Computed properties of Fe2Pd8Ga (C2/m)

The starting structure is a calculated one from the Alexandria database (agm003519343).

Method
VASP relaxed the cell in PBEsol, with PBE PAW potentials (Fe, Ga_d, Pd), a 500 eV cutoff, Gaussian smearing of 0.1 eV. That geometry also served for r2SCAN (GPAW). A copy was also relaxed with the machine-learned potential PET-OMat-S.

Computing times, on virtual CPUs of a shared Intel Xeon server
Method | k-points | One run
PBEsol (VASP) | 8×8×5 | not given
r2SCAN (GPAW) | 8×8×5 | 38 min on 8 CPUs
PET-OMat-S | n/a | under 1 s on 1 CPU
PBEsol+DMFT (w2dynamics) | 10×6×10 | not given
One run is the wall time to compute the 11-atom cell from scratch, at fixed geometry with those k-points, plus any analysis of its bands, orbitals and charges, which differs between methods. DMFT's k-points and times are for primitive cells, which can have fewer atoms, and one run covers its bands and all the iterations of its loop.

The density of states is a broadened average over interpolated bands, and can be 20% or more from the value at the Fermi level itself. Bulk Fe2Pd8Ga was computed with parallel spins. At its relaxed geometry under PBEsol, one antiparallel start ends about 95 meV per magnetic atom higher, and no other order was tried.

Properties
Formation energy (eV/atom): PBEsol gives −0.215, PET-OMat-S gives −0.224
Spin moment per atom (μB): PBEsol gives 0.72, r2SCAN gives 0.75
Volume per atom (Å³): PBEsol gives 14.07, PET-OMat-S gives 14.29
Bulk modulus (GPa): PET-OMat-S gives 45
Density of states within 0.4 eV of E_F (states/eV per atom): PBEsol gives 0.76, r2SCAN gives 0.58

It has no band gap in PBEsol, and the states at the Fermi level are mainly Pd d and Fe d. Dynamical mean-field theory (PBEsol+DMFT in w2dynamics; U = 6.6 eV and J = 0.82 eV on Fe d; U = 5.1 eV and J = 0.7 eV on Pd d) describes the paramagnet at 600 K. Such results depend on U and J. The paramagnet is a metal whose carriers scatter strongly off the large moments of Fe, so no mass enhancement is given. It has unscreened d moments of up to 2.9 μB.

Stability
At 0 K, PET-OMat-S finds no imaginary vibration in a supercell of 22 atoms.

Structure
The crystal is monoclinic (C2/m). Its primitive cell in extended XYZ format, in Å:
11
Lattice="6.84 -1.9535 -0.0003 6.84 1.9535 -0.0003 -1.5206 0 5.7905" pbc="T T T"
Fe 3.246 0 2.044
Fe 8.913 0 3.746
Ga 0 0 0
Pd 0.638 0 2.668
Pd 11.521 0 3.122
Pd 1.057 0 5.319
Pd 11.102 0 0.471
Pd 3.616 0 4.612
Pd 8.543 0 1.178
Pd 5.85 0 1.526
Pd 6.309 0 4.264